Relaxed structures: TlPS3

In TlPS3, every Tl atom was replaced by Na, Ag or In. Each began in the structure of TlPS3, and the atoms and the lattice relaxed within its symmetry.

TlPS3 (Immm), relaxed in r2SCAN (our DFT code):
{"group": "Immm", "cell": {"a": 6.981, "b": 8.075, "c": 9.08}, "sites": [["P", "4i", 0, 0, 0.3374], ["S", "4h", 0, 0.1927, 0.5], ["S", "8m", 0.2406, 0, 0.2227], ["Tl", "4g", 0, 0.2593, 0]]}

TlPS3 (Immm), relaxed in vdW-DF3-opt2 (Quantum ESPRESSO):
{"group": "Immm", "cell": {"a": 6.845, "b": 7.765, "c": 9.023}, "sites": [["P", "4i", 0, 0, 0.3355], ["S", "4h", 0, 0.2029, 0.5], ["S", "8m", 0.248, 0, 0.219], ["Tl", "4g", 0, 0.2643, 0]]}

TlPS3 (Immm), relaxed in LDA (GPAW):
{"group": "Immm", "cell": {"a": 6.651, "b": 7.458, "c": 8.834}, "sites": [["P", "4i", 0, 0, 0.3345], ["S", "4h", 0, 0.2091, 0.5], ["S", "8m", 0.2475, 0.5, 0.2844], ["Tl", "4g", 0, 0.2659, 0]]}

TlPS3 (Immm), relaxed in r2SCAN+SOC (our DFT code):
{"group": "Immm", "cell": {"a": 6.984, "b": 8.043, "c": 9.064}, "sites": [["P", "4i", 0, 0, 0.3371], ["S", "4h", 0, 0.1933, 0.5], ["S", "8m", 0.2402, 0, 0.2218], ["Tl", "4g", 0, 0.2584, 0]]}

NaPS3 (Immm), unstable to distortion according to a learned potential, relaxed in r2SCAN (our DFT code) (doubtful: two programs disagree under PBEsol):
{"group": "Immm", "cell": {"a": 6.893, "b": 8.08, "c": 8.919}, "sites": [["Na", "4g", 0, 0.2147, 0], ["P", "4i", 0, 0, 0.3351], ["S", "4h", 0, 0.1924, 0.5], ["S", "8m", 0.242, 0, 0.2169]]}

NaPS3 (Immm), unstable to distortion according to a learned potential, relaxed in PBEsol (our DFT code) (doubtful: two programs disagree under PBEsol):
{"group": "Immm", "cell": {"a": 6.779, "b": 7.879, "c": 8.842}, "sites": [["Na", "4g", 0, 0.2207, 0], ["P", "4i", 0, 0, 0.3346], ["S", "4h", 0, 0.1985, 0.5], ["S", "8m", 0.2472, 0, 0.2152]]}

NaPS3 (Immm), unstable to distortion according to a learned potential, relaxed in vdW-DF3-opt2 (Quantum ESPRESSO):
{"group": "Immm", "cell": {"a": 6.788, "b": 7.788, "c": 8.9}, "sites": [["Na", "4g", 0, 0.2276, 0], ["P", "4i", 0, 0, 0.3345], ["S", "4h", 0, 0.2022, 0.5], ["S", "8m", 0.2486, 0, 0.2159]]}

NaPS3 (Immm), unstable to distortion according to a learned potential, relaxed in LDA (GPAW):
{"group": "Immm", "cell": {"a": 6.658, "b": 7.545, "c": 8.734}, "sites": [["Na", "4g", 0, 0.2246, 0], ["P", "4i", 0, 0, 0.3338], ["S", "4h", 0, 0.2069, 0.5], ["S", "8m", 0.2493, 0.5, 0.2872]]}

NaPS3 (Immm), unstable to distortion according to a learned potential, relaxed in r2SCAN+SOC (our DFT code):
{"group": "Immm", "cell": {"a": 6.893, "b": 8.081, "c": 8.919}, "sites": [["Na", "4g", 0, 0.2147, 0], ["P", "4i", 0, 0, 0.3351], ["S", "4h", 0, 0.1924, 0.5], ["S", "8m", 0.242, 0, 0.2169]]}

AgPS3 (Immm), unstable to distortion according to a learned potential, relaxed in r2SCAN (our DFT code):
{"group": "Immm", "cell": {"a": 6.988, "b": 7.951, "c": 8.868}, "sites": [["Ag", "4g", 0, 0.1736, 0], ["P", "4i", 0, 0, 0.3357], ["S", "4h", 0, 0.1949, 0.5], ["S", "8m", 0.2376, 0, 0.2132]]}

AgPS3 (Immm), unstable to distortion according to a learned potential, relaxed in PBEsol (our DFT code):
{"group": "Immm", "cell": {"a": 6.952, "b": 7.707, "c": 8.741}, "sites": [["Ag", "4g", 0, 0.1753, 0], ["P", "4i", 0, 0, 0.3346], ["S", "4h", 0, 0.2021, 0.5], ["S", "8m", 0.2386, 0, 0.208]]}

AgPS3 (Immm), unstable to distortion according to a learned potential, relaxed in vdW-DF3-opt2 (Quantum ESPRESSO):
{"group": "Immm", "cell": {"a": 6.946, "b": 7.465, "c": 8.836}, "sites": [["Ag", "4g", 0, 0.1861, 0], ["P", "4i", 0, 0, 0.335], ["S", "4h", 0, 0.21, 0.5], ["S", "8m", 0.2409, 0, 0.2103]]}

AgPS3 (Immm), unstable to distortion according to a learned potential, relaxed in LDA (GPAW) (doubtful: it relaxed to a cell whose proportions differ from the given one's by over 8%):
{"group": "Immm", "cell": {"a": 6.863, "b": 7.195, "c": 8.663}, "sites": [["Ag", "4g", 0, 0.1862, 0], ["P", "4i", 0, 0, 0.3345], ["S", "4h", 0, 0.2161, 0.5], ["S", "8m", 0.2406, 0, 0.2066]]}

AgPS3 (Immm), unstable to distortion according to a learned potential, relaxed in r2SCAN+SOC (our DFT code):
{"group": "Immm", "cell": {"a": 6.989, "b": 7.954, "c": 8.866}, "sites": [["Ag", "4g", 0, 0.1735, 0], ["P", "4i", 0, 0, 0.3357], ["S", "4h", 0, 0.1949, 0.5], ["S", "8m", 0.2375, 0, 0.2131]]}

InPS3 (Immm), relaxed in r2SCAN (our DFT code):
{"group": "Immm", "cell": {"a": 7.023, "b": 7.888, "c": 8.985}, "sites": [["In", "4g", 0, 0.2571, 0], ["P", "4i", 0, 0, 0.3353], ["S", "4h", 0, 0.1965, 0.5], ["S", "8m", 0.2372, 0, 0.2165]]}

InPS3 (Immm), relaxed in vdW-DF3-opt2 (Quantum ESPRESSO):
{"group": "Immm", "cell": {"a": 6.831, "b": 7.624, "c": 8.976}, "sites": [["In", "4g", 0, 0.2656, 0], ["P", "4i", 0, 0, 0.3342], ["S", "4h", 0, 0.2061, 0.5], ["S", "8m", 0.2472, 0, 0.2152]]}

InPS3 (Immm), relaxed in LDA (GPAW):
{"group": "Immm", "cell": {"a": 6.612, "b": 7.306, "c": 8.785}, "sites": [["In", "4g", 0, 0.2672, 0], ["P", "4i", 0, 0, 0.3332], ["S", "4h", 0, 0.2127, 0.5], ["S", "8m", 0.2471, 0.5, 0.2881]]}

InPS3 (Immm), relaxed in r2SCAN+SOC (our DFT code):
{"group": "Immm", "cell": {"a": 7.024, "b": 7.885, "c": 8.984}, "sites": [["In", "4g", 0, 0.257, 0], ["P", "4i", 0, 0, 0.3353], ["S", "4h", 0, 0.1966, 0.5], ["S", "8m", 0.2371, 0, 0.2164]]}
